Relaxed structures: Cd7S5Te2

One point defect at a time was put into Cd7S5Te2: S vacancy (site 2 of 5); Cd vacancy (site 2 of 7). The perfect cell has 42 atoms. Its lattice was held, and the atoms relaxed.

Cd7S5Te2 (R3m), relaxed in LDA:
{"group": "R3m", "cell": {"a": 4.193, "c": 72.316}, "sites": [["Cd", "3a", 0, 0, 0.1415], ["Cd", "3a", 0, 0, 0.2856], ["Cd", "3a", 0, 0, 0.4303], ["Cd", "3a", 0, 0, 0.5742], ["Cd", "3a", 0, 0, 0.7085], ["Cd", "3a", 0, 0, 0.8632], ["Cd", "3a", 0, 0, 0.997], ["S", "3a", 0, 0, 0.0316], ["S", "3a", 0, 0, 0.3202], ["S", "3a", 0, 0, 0.4645], ["S", "3a", 0, 0, 0.6088], ["S", "3a", 0, 0, 0.8974], ["Te", "3a", 0, 0, 0.1798], ["Te", "3a", 0, 0, 0.7468]]}

A neutral S vacancy (site 2 of 5) in Cd7S5Te2 (R3m), 42-atom cell, relaxed in LDA:
41
Lattice="-6.2898 -3.6314 0 6.2898 -3.6314 0 2.0966 1.2105 24.1055" pbc="T T T"
Cd -2.104 -3.635 0.118
Cd 2.105 -3.636 0.118
Cd 6.29 -3.622 0.118
S -4.193 -2.421 0.915
S 0.001 -2.42 0.891
S 4.193 -2.42 0.915
Cd -4.193 -2.423 3.439
Cd 0.002 -2.42 3.419
Cd 4.192 -2.42 3.439
S 0 -4.839 4.225
S -2.094 -1.212 4.225
S 2.094 -1.212 4.235
Cd 0 -4.84 6.744
Cd -2.095 -1.212 6.744
Cd 2.095 -1.211 6.757
S -2.093 -3.629 7.55
S 2.098 -3.638 7.549
S 6.285 -3.627 7.549
Cd -2.101 -3.634 10.042
Cd 2.098 -3.629 10.042
Cd 0.003 0 10.042
Te -4.193 -2.435 11.303
Te 0.013 -2.414 11.299
Te 4.181 -2.414 11.303
Cd -4.193 -2.542 14.099
Cd 0.097 -2.365 14.095
Cd 4.089 -2.36 14.099
S 0 -4.843 14.727
S 4.192 -4.842 14.727
Cd 2.096 -1.211 16.102
Cd -0.001 -4.842 17.251
Cd -2.097 -1.211 17.251
Te -2.343 -3.774 18.087
Te 2.097 -3.348 18.085
Te 0.246 -0.142 18.085
Cd -2.136 -3.654 20.9
Cd 2.098 -3.584 20.898
Cd 0.042 -0.023 20.898
S 2.097 -6.014 21.692
S -0.032 -2.439 21.692
S 4.227 -2.44 21.692

A neutral Cd vacancy (site 2 of 7) in Cd7S5Te2 (R3m), 42-atom cell, relaxed in LDA:
41
Lattice="-6.2898 -3.6314 0 6.2898 -3.6314 0 2.0966 1.2105 24.1055" pbc="T T T"
Cd -2.117 -3.643 0.044
Cd 2.098 -3.606 0.044
Cd 0.022 -0.012 0.044
S 2.097 -6.041 0.864
S -0.008 -2.426 0.864
S 4.204 -2.426 0.864
Cd 2.097 -6.051 3.341
Cd 0 -2.421 3.341
Cd 4.195 -2.422 3.341
S 0 -4.841 4.145
S -2.096 -1.211 4.145
S 2.098 -1.21 4.142
Cd -0.003 -4.841 6.624
Cd -2.097 -1.213 6.624
Cd 2.099 -1.209 6.621
S -2.097 -3.632 7.433
S 2.096 -3.631 7.419
S 0 0 7.419
Cd -2.098 -3.632 9.896
Cd 2.095 -3.632 9.878
Cd -0.001 -0.001 9.878
Te 2.09 -6.049 11.149
Te 0.005 -2.418 11.15
Te 4.192 -2.428 11.149
Cd 2.081 -6.044 13.948
Cd 0.014 -2.413 13.948
Cd 4.192 -2.438 13.948
S -0.02 -4.831 14.696
S -2.097 -1.234 14.696
S 2.116 -1.199 14.697
Cd -0.17 -4.745 17.198
Cd -2.097 -1.406 17.198
Cd 2.265 -1.113 17.199
Te 2.096 -3.632 18.318
Te -0.001 0 18.318
Te -2.097 -3.632 18.816
Cd 2.098 -3.631 21.23
Cd 0.001 0.001 21.23
S -4.164 -2.436 21.68
S -0.027 -2.436 21.68
S 4.194 -2.388 21.68
